Relaxed structures: Cr2Ir

Shear strain was applied to Cr2Ir between [100] and [010]. The strain is the decrease of the right angle between them, in hundredths of a radian. Only the atoms relaxed in the strained cells.

Cr2Ir (Cmcm), relaxed in r2SCAN (our DFT code):
{"group": "Cmcm", "cell": {"a": 3.686, "b": 11.337, "c": 3.598}, "sites": [["Cr", "4c", 0, 0.0755, 0.25], ["Cr", "4c", 0, 0.2473, 0.75], ["Ir", "4c", 0, 0.4137, 0.25]]}

Cr2Ir (Cmcm), relaxed in PBEsol (our DFT code):
{"group": "Cmcm", "cell": {"a": 3.66, "b": 11.182, "c": 3.621}, "sites": [["Cr", "4c", 0, 0.0782, 0.25], ["Cr", "4c", 0, 0.2478, 0.75], ["Ir", "4c", 0, 0.4132, 0.25]]}

Cr2Ir (Cmcm), relaxed in BEEF-vdW (VASP):
{"group": "Cmcm", "cell": {"a": 3.705, "b": 11.346, "c": 3.657}, "sites": [["Cr", "4c", 0, 0.0783, 0.25], ["Cr", "4c", 0, 0.2477, 0.75], ["Ir", "4c", 0, 0.4132, 0.25]]}

Cr2Ir (Cmcm), relaxed in r2SCAN+rVV10+SOC (our DFT code):
{"group": "Cmcm", "cell": {"a": 3.679, "b": 11.29, "c": 3.59}, "sites": [["Cr", "4c", 0, 0.076, 0.25], ["Cr", "4c", 0, 0.2472, 0.75], ["Ir", "4c", 0, 0.4136, 0.25]]}

Cr2Ir (Cmcm), relaxed in HSE06 (our DFT code):
{"group": "Cmcm", "cell": {"a": 3.702, "b": 11.487, "c": 3.491}, "sites": [["Cr", "4c", 0, 0.0699, 0.25], ["Cr", "4c", 0, 0.2473, 0.75], ["Ir", "4c", 0, 0.414, 0.25]]}

Cr2Ir (Cmcm), relaxed in HISS (our DFT code):
{"group": "Cmcm", "cell": {"a": 3.715, "b": 11.366, "c": 3.478}, "sites": [["Cr", "4c", 0, 0.0726, 0.25], ["Cr", "4c", 0, 0.2448, 0.75], ["Ir", "4c", 0, 0.4124, 0.25]]}

Cr2Ir (Cmcm), relaxed in optB88-vdW (CP2K):
{"group": "Cmcm", "cell": {"a": 3.704, "b": 11.316, "c": 3.647}, "sites": [["Cr", "4c", 0, 0.0771, 0.25], ["Cr", "4c", 0, 0.2477, 0.75], ["Ir", "4c", 0, 0.4125, 0.25]]}

Cr2Ir (Cmcm), +1.12% shear strain between [100] and [010], relaxed in r2SCAN (our DFT code):
{"group": "P2_1/m", "cell": {"a": 3.686, "b": 3.598, "c": 5.941, "beta": 107.43}, "sites": [["Cr", "2e", 0.0737, 0.25, 0.151], ["Cr", "2e", 0.2452, 0.75, 0.4945], ["Ir", "2e", 0.4149, 0.25, 0.8273]]}

Cr2Ir (Cmcm), +1.12% shear strain between [100] and [010], relaxed in PBEsol (our DFT code):
{"group": "P2_1/m", "cell": {"a": 3.66, "b": 3.621, "c": 5.863, "beta": 107.54}, "sites": [["Cr", "2e", 0.0763, 0.25, 0.1564], ["Cr", "2e", 0.2461, 0.75, 0.4957], ["Ir", "2e", 0.4141, 0.25, 0.8265]]}

Cr2Ir (Cmcm), +1.12% shear strain between [100] and [010], relaxed in BEEF-vdW (VASP):
{"group": "P2_1/m", "cell": {"a": 3.705, "b": 3.657, "c": 5.948, "beta": 107.51}, "sites": [["Cr", "2e", 0.0764, 0.25, 0.1565], ["Cr", "2e", 0.2459, 0.75, 0.4953], ["Ir", "2e", 0.414, 0.25, 0.8265]]}

Cr2Ir (Cmcm), +1.12% shear strain between [100] and [010], relaxed in r2SCAN+rVV10+SOC (our DFT code):
{"group": "P2_1/m", "cell": {"a": 3.68, "b": 3.589, "c": 5.918, "beta": 107.47}, "sites": [["Cr", "2e", 0.0742, 0.25, 0.1519], ["Cr", "2e", 0.2452, 0.75, 0.4943], ["Ir", "2e", 0.4147, 0.25, 0.8272]]}

Cr2Ir (Cmcm), +2.25% shear strain between [100] and [010], relaxed in r2SCAN (our DFT code):
{"group": "P2_1/m", "cell": {"a": 3.686, "b": 3.598, "c": 5.922, "beta": 106.84}, "sites": [["Cr", "2e", 0.0718, 0.25, 0.1508], ["Cr", "2e", 0.2431, 0.75, 0.4946], ["Ir", "2e", 0.4162, 0.25, 0.8273]]}

Cr2Ir (Cmcm), +2.25% shear strain between [100] and [010], relaxed in PBEsol (our DFT code):
{"group": "P2_1/m", "cell": {"a": 3.66, "b": 3.621, "c": 5.844, "beta": 106.96}, "sites": [["Cr", "2e", 0.0744, 0.25, 0.1563], ["Cr", "2e", 0.2443, 0.75, 0.4957], ["Ir", "2e", 0.415, 0.25, 0.8265]]}

Cr2Ir (Cmcm), +2.25% shear strain between [100] and [010], relaxed in BEEF-vdW (VASP):
{"group": "P2_1/m", "cell": {"a": 3.706, "b": 3.657, "c": 5.928, "beta": 106.92}, "sites": [["Cr", "2e", 0.0745, 0.25, 0.1564], ["Cr", "2e", 0.2442, 0.75, 0.4954], ["Ir", "2e", 0.4149, 0.25, 0.8265]]}

Cr2Ir (Cmcm), +2.25% shear strain between [100] and [010], relaxed in r2SCAN+rVV10+SOC (our DFT code):
{"group": "P2_1/m", "cell": {"a": 3.68, "b": 3.589, "c": 5.899, "beta": 106.88}, "sites": [["Cr", "2e", 0.0723, 0.25, 0.1517], ["Cr", "2e", 0.2432, 0.75, 0.4944], ["Ir", "2e", 0.4159, 0.25, 0.8272]]}

Cr2Ir (Cmcm), +2.25% shear strain between [100] and [010], relaxed in HISS (our DFT code) (doubtful: the cells may differ in a second way, such as a distortion that only some of them made, so their differences needn't come from the stated change):
{"group": "P2_1/m", "cell": {"a": 3.716, "b": 3.479, "c": 5.935, "beta": 106.95}, "sites": [["Cr", "2e", 0.0824, 0.25, 0.1457], ["Cr", "2e", 0.2294, 0.75, 0.4898], ["Ir", "2e", 0.4009, 0.25, 0.8252]]}

Cr2Ir (Cmcm), +3.38% shear strain between [100] and [010], relaxed in r2SCAN (our DFT code):
{"group": "P2_1/m", "cell": {"a": 3.687, "b": 3.598, "c": 5.902, "beta": 106.25}, "sites": [["Cr", "2e", 0.0698, 0.25, 0.1505], ["Cr", "2e", 0.2408, 0.75, 0.4946], ["Ir", "2e", 0.4174, 0.25, 0.8273]]}

Cr2Ir (Cmcm), +3.38% shear strain between [100] and [010], relaxed in PBEsol (our DFT code):
{"group": "P2_1/m", "cell": {"a": 3.66, "b": 3.621, "c": 5.824, "beta": 106.37}, "sites": [["Cr", "2e", 0.0725, 0.25, 0.1561], ["Cr", "2e", 0.2424, 0.75, 0.4956], ["Ir", "2e", 0.416, 0.25, 0.8266]]}

Cr2Ir (Cmcm), +3.38% shear strain between [100] and [010], relaxed in BEEF-vdW (VASP):
{"group": "P2_1/m", "cell": {"a": 3.706, "b": 3.657, "c": 5.908, "beta": 106.33}, "sites": [["Cr", "2e", 0.0726, 0.25, 0.1561], ["Cr", "2e", 0.2423, 0.75, 0.4954], ["Ir", "2e", 0.4158, 0.25, 0.8265]]}

Cr2Ir (Cmcm), +3.38% shear strain between [100] and [010], relaxed in r2SCAN+rVV10+SOC (our DFT code):
{"group": "P2_1/m", "cell": {"a": 3.681, "b": 3.589, "c": 5.879, "beta": 106.29}, "sites": [["Cr", "2e", 0.0704, 0.25, 0.1515], ["Cr", "2e", 0.2411, 0.75, 0.4944], ["Ir", "2e", 0.4171, 0.25, 0.8272]]}

Cr2Ir (Cmcm), +3.38% shear strain between [100] and [010], relaxed in HSE06 (our DFT code):
{"group": "P2_1/m", "cell": {"a": 3.705, "b": 3.501, "c": 5.954, "beta": 106.18}, "sites": [["Cr", "2e", 0.065, 0.25, 0.1397], ["Cr", "2e", 0.2389, 0.75, 0.4941], ["Ir", "2e", 0.419, 0.25, 0.8277]]}

Cr2Ir (Cmcm), +3.38% shear strain between [100] and [010], relaxed in HISS (our DFT code) (doubtful: the cells may differ in a second way, such as a distortion that only some of them made, so their differences needn't come from the stated change):
{"group": "P2_1/m", "cell": {"a": 3.716, "b": 3.479, "c": 5.916, "beta": 106.36}, "sites": [["Cr", "2e", 0.0816, 0.25, 0.1463], ["Cr", "2e", 0.2278, 0.75, 0.4892], ["Ir", "2e", 0.4009, 0.25, 0.8249]]}

Cr2Ir (Cmcm), +3.38% shear strain between [100] and [010], relaxed in optB88-vdW (CP2K):
{"group": "P2_1/m", "cell": {"a": 3.705, "b": 3.647, "c": 5.894, "beta": 106.37}, "sites": [["Cr", "2e", 0.0715, 0.25, 0.1536], ["Cr", "2e", 0.2406, 0.75, 0.4954], ["Ir", "2e", 0.4157, 0.25, 0.8251]]}
